Computed properties of Hf3CoPd2Ge3 (Amm2)

This crystal was derived from Ti3CoPd2Ge3 (Amm2; itself made from TiPdGe by substitution) by replacing Ti by Hf.

How was it computed?
PBE: plane-wave DFT, gave the structure
SevenNet-0: machine-learned potential, relaxed for itself
r2SCAN: meta-GGA DFT, relaxed for itself

Computing times, on virtual CPUs of a shared Intel Xeon (Granite Rapids) server
Method | k-points | One run
PBE | 9×6×6 | 1.7 min on 2 CPUs
r2SCAN | 9×6×6 | 86 s on 12 CPUs
SevenNet-0 | n/a | under 1 s on 1 CPU
One run is the wall time to compute the 9-atom cell from scratch, at fixed geometry with those k-points, plus any analysis of its bands, orbitals and charges, which differs between methods.

The density of states is a broadened average over interpolated bands, and can be 20% or more from the value at the Fermi level itself. The properties listed below are for a state with no moment on Co.

What does the calculation predict?
Method | Formation energy (eV/atom) | Volume per atom (Å³) | Bulk modulus (GPa) | Density of states at E_F (states/eV per atom)
PBE | −0.720 | 16.53 | n/a | 0.59
SevenNet-0 | −0.771 | 16.53 | 151 | n/a
r2SCAN | n/a | 16.18 | n/a | 0.55

It has no band gap in PBE, and the states at the Fermi level are mainly Hf d and Co d.

What is known of its stability?
At 0 K, SevenNet-0 finds no imaginary vibration in a supercell of 72 atoms.

Where are the atoms?
data_Hf3CoPd2Ge3
_symmetry_space_group_name_H-M 'Amm2'
_symmetry_Int_Tables_number 38
_cell_length_a 3.863
_cell_length_b 11.781
_cell_length_c 6.539
_cell_angle_alpha 90
_cell_angle_beta 90
_cell_angle_gamma 90
loop_
_atom_site_label
_atom_site_fract_x
_atom_site_fract_y
_atom_site_fract_z
Hf1 0 0.2895 0.2973
Hf2 0 0 0.4282
Co1 0.5 0 0.7425
Ge1 0.5 0.3387 0.0099
Ge2 0 0 0.9699
Pd1 0.5 0.1259 0.1225